Relaxed structures: BaSc2O4

In BaSc2O4, one O atom in 24 (next to 3 Sc) was replaced by N, F or S. All runs used one cell of 42 atoms, in which the atoms and the lattice relaxed.

BaSc2O4 (Cmcm), relaxed in r2SCAN:
{"group": "Cmcm", "cell": {"a": 3.25, "b": 10.64, "c": 10.921}, "sites": [["Ba", "4c", 0, 0.1104, 0.25], ["O", "4a", 0, 0, 0], ["O", "4c", 0, 0.4189, 0.25], ["O", "8f", 0, 0.2593, 0.5976], ["Sc", "8f", 0, 0.3629, 0.0691]]}

BaSc2O4 (Cmcm), relaxed in PBEsol:
{"group": "Cmcm", "cell": {"a": 3.226, "b": 10.565, "c": 10.845}, "sites": [["Ba", "4c", 0, 0.1105, 0.25], ["O", "4a", 0, 0, 0], ["O", "4c", 0, 0.4198, 0.25], ["O", "8f", 0, 0.2595, 0.5983], ["Sc", "8f", 0, 0.3633, 0.0688]]}

BaSc2O4 (Cmcm), relaxed in r2SCAN+D3(BJ)-ATM:
{"group": "Cmcm", "cell": {"a": 3.241, "b": 10.61, "c": 10.898}, "sites": [["Ba", "4c", 0, 0.1106, 0.25], ["O", "4a", 0, 0, 0], ["O", "4c", 0, 0.4189, 0.25], ["O", "8f", 0, 0.2595, 0.5977], ["Sc", "8f", 0, 0.3631, 0.069]]}

N substituting for O (next to 3 Sc) in BaSc2O4 (Cmcm), 1 in 24, spin-polarized, relaxed in r2SCAN:
42
Lattice="4.8834 5.3438 0.0019 -4.8834 5.3438 0.0019 0 0.004 10.903" pbc="T T T"
O -0.002 0.006 0.006
O -1.625 5.35 0.008
O 1.628 5.348 0.006
Sc -3.256 3.879 0.752
Sc 0.001 3.882 0.755
Sc 3.255 3.882 0.755
O -1.635 2.582 1.069
O 1.628 2.58 1.068
O 0.007 7.926 1.071
Ba -0.008 1.189 2.723
O -3.256 4.507 2.729
O -0.006 4.474 2.727
O 3.261 4.474 2.727
Ba -1.62 6.533 2.725
Ba 1.628 6.511 2.74
O -1.656 2.578 4.4
O 1.628 2.559 4.372
O 0.028 7.922 4.402
Sc -3.256 3.92 4.674
Sc 0.012 3.875 4.702
Sc 3.244 3.875 4.702
O -4.877 5.348 5.431
O -1.634 5.348 5.431
O 1.628 5.287 5.423
Sc -3.256 6.809 6.203
Sc -0.035 6.789 6.203
Sc 3.29 6.789 6.203
O 0.017 2.767 6.514
O -1.645 8.111 6.515
N 1.628 8.081 6.561
Ba -1.615 4.184 8.183
Ba 1.628 4.165 8.175
O -3.256 6.212 8.184
O 0.004 6.215 8.186
O 3.252 6.215 8.186
Ba -0.012 9.528 8.185
O 0 2.772 9.843
O -1.628 8.116 9.845
O 1.628 8.125 9.84
Sc -3.256 6.816 10.155
Sc 0.001 6.821 10.156
Sc 3.254 6.821 10.156

N substituting for O (next to 3 Sc) in BaSc2O4 (Cmcm), 1 in 24, spin-polarized, relaxed in PBEsol:
42
Lattice="4.8462 5.3025 0.0036 -4.8462 5.3025 0.0036 0 0.0074 10.8304" pbc="T T T"
O -0.002 0.006 0.007
O -1.613 5.308 0.011
O 1.615 5.306 0.01
Sc -3.231 3.854 0.746
Sc 0.001 3.856 0.749
Sc 3.23 3.856 0.749
O -1.622 2.559 1.071
O 1.615 2.557 1.069
O 0.006 7.861 1.075
Ba -0.007 1.18 2.709
O -0.006 4.448 2.71
O 3.236 4.448 2.71
O -3.231 4.476 2.713
Ba -1.609 6.483 2.712
Ba 1.615 6.463 2.721
O 1.615 2.54 4.338
O -1.64 2.557 4.358
O 0.025 7.859 4.362
Sc -3.231 3.886 4.657
Sc 0.012 3.854 4.676
Sc 3.219 3.854 4.676
O -4.841 5.307 5.396
O -1.621 5.307 5.396
O 1.615 5.251 5.389
Sc -0.025 6.739 6.159
Sc 3.256 6.739 6.159
Sc -3.231 6.753 6.159
O 0.015 2.751 6.478
N 1.615 8.027 6.518
O -1.63 8.053 6.481
Ba 1.615 4.13 8.122
Ba -1.604 4.152 8.125
O -3.231 6.16 8.131
O 0.008 6.165 8.132
O 3.222 6.165 8.132
Ba -0.011 9.454 8.128
O -0.001 2.756 9.772
O -1.615 8.059 9.775
O 1.615 8.069 9.773
Sc -3.231 6.761 10.093
Sc 0.001 6.768 10.096
Sc 3.23 6.768 10.096

N substituting for O (next to 3 Sc) in BaSc2O4 (Cmcm), 1 in 24, spin-polarized, relaxed in r2SCAN+D3(BJ)-ATM:
42
Lattice="4.8706 5.3284 0.002 -4.8706 5.3284 0.002 0 0.004 10.8808" pbc="T T T"
O -0.002 0.006 0.006
O -1.621 5.334 0.008
O 1.624 5.332 0.007
Sc -3.247 3.871 0.749
Sc 0 3.873 0.753
Sc 3.247 3.873 0.753
O -1.63 2.573 1.068
O 1.624 2.571 1.067
O 0.007 7.902 1.07
Ba -0.008 1.188 2.718
O -3.247 4.494 2.722
O -0.006 4.46 2.722
O 3.253 4.46 2.722
Ba -1.616 6.516 2.719
Ba 1.624 6.495 2.733
O -1.652 2.569 4.389
O 1.624 2.551 4.362
O 0.028 7.898 4.391
Sc -3.247 3.909 4.666
Sc 0.011 3.866 4.693
Sc 3.236 3.866 4.693
O -4.865 5.332 5.42
O -1.629 5.332 5.42
O 1.624 5.274 5.413
Sc -3.247 6.788 6.19
Sc -0.033 6.767 6.189
Sc 3.281 6.767 6.189
O 0.016 2.76 6.502
O -1.64 8.089 6.504
N 1.624 8.061 6.548
Ba -1.611 4.17 8.166
Ba 1.624 4.15 8.158
O -3.247 6.195 8.167
O 0.004 6.198 8.169
O 3.243 6.198 8.169
Ba -0.013 9.498 8.168
O 0 2.766 9.822
O -1.623 8.094 9.824
O 1.624 8.104 9.818
Sc -3.247 6.795 10.135
Sc 0.001 6.799 10.136
Sc 3.246 6.799 10.136

F substituting for O (next to 3 Sc) in BaSc2O4 (Cmcm), 1 in 24, relaxed in r2SCAN:
42
Lattice="4.8943 5.3187 -0.0057 -4.8943 5.3187 -0.0057 0 -0.0116 10.8975" pbc="T T T"
Sc -3.263 3.859 0.718
Sc 0.001 3.873 0.737
Sc 3.262 3.873 0.737
O -1.645 2.558 1.059
O 1.631 2.558 1.061
O 0.013 7.877 1.053
Ba -0.013 1.209 2.706
O -0.017 4.443 2.73
O 3.28 4.443 2.73
O -3.263 4.493 2.717
Ba -1.618 6.527 2.7
Ba 1.631 6.465 2.728
O -1.683 2.548 4.436
O 1.631 2.527 4.377
O 0.051 7.866 4.431
Sc -3.263 3.915 4.593
Sc 0.015 3.852 4.701
Sc 3.248 3.852 4.701
O 1.631 5.303 5.444
O -1.63 5.313 5.461
O 4.893 5.313 5.461
Sc -0.112 6.679 6.165
Sc 3.375 6.679 6.165
Sc -3.263 6.768 6.203
O 0.002 2.754 6.519
O -1.633 8.073 6.513
F 1.631 8.092 6.564
O 0.007 6.19 8.139
O 3.256 6.19 8.139
Ba -1.613 4.137 8.201
Ba 1.631 4.14 8.162
O -3.263 6.147 8.168
Ba -0.018 9.456 8.196
O -0.002 2.759 9.827
O -1.629 8.078 9.821
O 1.631 8.086 9.806
Sc -3.263 6.77 10.14
Sc -0.001 6.765 10.148
Sc 3.264 6.765 10.148
O -1.62 5.311 10.878
O 1.631 5.313 10.89
O 4.883 5.311 10.878

F substituting for O (next to 3 Sc) in BaSc2O4 (Cmcm), 1 in 24, relaxed in PBEsol:
42
Lattice="4.8582 5.2816 -0.0056 -4.8582 5.2816 -0.0056 0 -0.0113 10.8211" pbc="T T T"
Sc -3.239 3.837 0.71
Sc 0.001 3.851 0.728
Sc 3.237 3.851 0.728
O -1.633 2.539 1.06
O 1.619 2.538 1.062
O 0.013 7.82 1.054
Ba -0.014 1.202 2.686
O -0.017 4.419 2.711
O 3.256 4.419 2.711
O -3.239 4.472 2.698
Ba 1.619 6.421 2.709
Ba -1.605 6.483 2.681
O 1.619 2.508 4.338
O -1.669 2.528 4.397
O 0.05 7.81 4.391
Sc -3.239 3.892 4.563
Sc 0.014 3.827 4.67
Sc 3.224 3.827 4.67
O -1.619 5.275 5.423
O 1.619 5.265 5.406
O 4.858 5.275 5.423
Sc -0.11 6.628 6.12
Sc 3.349 6.628 6.12
Sc -3.239 6.716 6.157
O 0.002 2.735 6.481
O -1.621 8.017 6.475
F 1.619 8.038 6.526
Ba -1.601 4.108 8.146
Ba 1.619 4.11 8.105
O -3.239 6.096 8.111
O 0.006 6.138 8.083
O 3.233 6.138 8.083
Ba -0.019 9.39 8.14
O -1.617 8.024 9.745
O 1.619 8.032 9.731
O -0.002 2.743 9.75
Sc -3.239 6.719 10.073
Sc -0.001 6.714 10.081
Sc 3.239 6.714 10.081
O -1.608 5.274 10.801
O 1.619 5.276 10.814
O 4.847 5.274 10.801

F substituting for O (next to 3 Sc) in BaSc2O4 (Cmcm), 1 in 24, relaxed in r2SCAN+D3(BJ)-ATM:
42
Lattice="4.8812 5.304 -0.0056 -4.8812 5.304 -0.0056 0 -0.0113 10.8743" pbc="T T T"
Sc -3.254 3.851 0.716
Sc 0.001 3.865 0.735
Sc 3.253 3.865 0.735
O -1.64 2.55 1.058
O 1.627 2.55 1.061
O 0.013 7.854 1.053
Ba -0.013 1.207 2.701
O -0.017 4.43 2.725
O 3.271 4.43 2.725
O -3.254 4.48 2.711
Ba -1.614 6.511 2.695
Ba 1.627 6.45 2.722
O -1.678 2.539 4.425
O 1.627 2.519 4.367
O 0.051 7.843 4.419
Sc -3.254 3.906 4.584
Sc 0.013 3.842 4.692
Sc 3.241 3.842 4.692
O -1.628 5.296 5.449
O 1.627 5.29 5.434
O 0.001 10.6 5.444
Sc -3.254 6.748 6.189
Sc -0.108 6.659 6.152
Sc 3.363 6.659 6.152
O 0.001 2.747 6.507
O -1.628 8.051 6.501
F 1.627 8.069 6.55
Ba 1.627 4.126 8.146
O 0.007 6.173 8.123
O 3.247 6.173 8.123
Ba -1.609 4.124 8.183
O -3.254 6.131 8.151
Ba -0.018 9.428 8.177
O -0.002 2.753 9.804
O -1.625 8.057 9.799
O 1.627 8.065 9.784
Sc -3.254 6.75 10.12
Sc -0.001 6.745 10.127
Sc 3.255 6.745 10.127
O -1.616 5.297 10.855
O 1.627 5.298 10.867
O 4.871 5.297 10.855

S substituting for O (next to 3 Sc) in BaSc2O4 (Cmcm), 1 in 24, relaxed in r2SCAN:
42
Lattice="4.986 5.4099 -0.0099 -4.9831 5.4072 -0.0011 -0.0097 -0.011 10.9503" pbc="T T T"
O -1.901 5.419 0.002
O 4.722 5.42 0.006
Sc -3.215 3.887 0.762
Sc 0.115 3.901 0.773
Sc 3.42 3.902 0.776
O -1.641 2.621 1.069
O 1.68 2.623 1.074
O 0.017 8.027 1.061
Ba -0.025 1.178 2.697
O 0.002 4.533 2.728
O 3.314 4.536 2.728
O -3.332 4.578 2.684
Ba -1.661 6.579 2.693
Ba 1.65 6.551 2.749
O -1.648 2.596 4.379
O 1.65 2.555 4.354
O -0.027 8.009 4.373
Sc -3.356 3.944 4.585
Sc 0.03 3.889 4.685
Sc 3.235 3.882 4.677
O 0.032 0.047 5.415
O 1.672 5.25 5.372
O -1.663 5.45 5.408
Sc -3.332 6.846 6.216
Sc -0.233 6.843 6.183
Sc 3.545 6.833 6.174
O 0.053 2.772 6.523
O -1.727 8.184 6.52
S 1.666 8.265 6.749
Ba 1.65 4.258 8.136
O -3.324 6.286 8.213
O -0.036 6.285 8.204
O 3.359 6.273 8.2
Ba -1.589 4.328 8.399
Ba -0.085 9.724 8.383
O 0.022 2.783 9.898
O -1.666 8.207 9.892
O 1.676 8.191 9.907
Sc 0.105 6.922 10.174
Sc 3.402 6.925 10.17
Sc -3.232 6.95 10.176
O 1.412 5.407 10.94

S substituting for O (next to 3 Sc) in BaSc2O4 (Cmcm), 1 in 24, relaxed in r2SCAN+D3(BJ)-ATM:
42
Lattice="4.9692 5.3932 -0.01 -4.9667 5.3908 -0.0009 -0.0101 -0.0109 10.9198" pbc="T T T"
O -1.884 5.403 0.001
O 4.717 5.403 0.004
Sc -3.206 3.879 0.759
Sc 0.112 3.892 0.769
Sc 3.406 3.893 0.772
O -1.637 2.613 1.067
O 1.674 2.616 1.076
O 0.017 8.001 1.059
Ba -0.026 1.176 2.69
O 0.002 4.52 2.722
O 3.3 4.523 2.721
O -3.323 4.567 2.675
Ba 1.644 6.534 2.74
Ba -1.656 6.561 2.686
O 1.643 2.547 4.34
O -1.644 2.586 4.366
O -0.027 7.982 4.36
Sc -3.345 3.933 4.572
Sc 0.028 3.879 4.674
Sc 3.225 3.872 4.667
O 0.03 0.044 5.399
O 1.665 5.241 5.358
O -1.659 5.43 5.394
Sc -3.322 6.823 6.198
Sc -0.229 6.819 6.164
Sc 3.528 6.809 6.156
O 0.049 2.764 6.509
O -1.719 8.159 6.506
S 1.66 8.242 6.731
Ba 1.644 4.243 8.114
O -3.314 6.264 8.191
O -0.037 6.266 8.181
O 3.347 6.254 8.177
Ba -1.583 4.313 8.374
Ba -0.086 9.692 8.357
O 0.02 2.775 9.867
O -1.66 8.182 9.861
O 1.669 8.168 9.876
Sc 0.103 6.899 10.146
Sc 3.388 6.901 10.142
Sc -3.223 6.926 10.15
O 1.417 5.39 10.908
